Relaxed structures: GaAlO3

One point defect at a time was put into GaAlO3: O vacancy (site 1 of 2); O vacancy (site 2 of 2); Ga vacancy. The perfect cell has 40 atoms. Its lattice was held, and the atoms relaxed.

A neutral O vacancy (site 1 of 2) in GaAlO3 (R32), 40-atom cell, relaxed in PBE (VASP):
{"group": "C2", "cell": {"a": 10.582, "b": 9.882, "c": 7.239, "beta": 95.37}, "sites": [["Al", "4c", 0.1032, 0.4991, 0.8971], ["Al", "4c", 0.1038, 0.9994, 0.8978], ["Al", "4c", 0.1454, 0.2485, 0.6043], ["Al", "4c", 0.1569, 0.7539, 0.6071], ["Ga", "4c", 0.0982, 0.5094, 0.4059], ["Ga", "4c", 0.1038, 0.9986, 0.3941], ["Ga", "4c", 0.1433, 0.2512, 0.1062], ["Ga", "4c", 0.1451, 0.7487, 0.1042], ["O", "2a", 0, 0.3535, 0], ["O", "2a", 0, 0.8533, 0], ["O", "2b", 0, 0.1568, 0.5], ["O", "4c", 0.0724, 0.5733, 0.1469], ["O", "4c", 0.0727, 0.073, 0.1466], ["O", "4c", 0.0799, 0.9186, 0.6592], ["O", "4c", 0.0842, 0.4151, 0.6665], ["O", "4c", 0.1709, 0.6701, 0.8393], ["O", "4c", 0.1715, 0.169, 0.8422], ["O", "4c", 0.1724, 0.8198, 0.3559], ["O", "4c", 0.1736, 0.3279, 0.3545], ["O", "4c", 0.2468, 0.1052, 0.4972], ["O", "4c", 0.2495, 0.9077, 0]]}
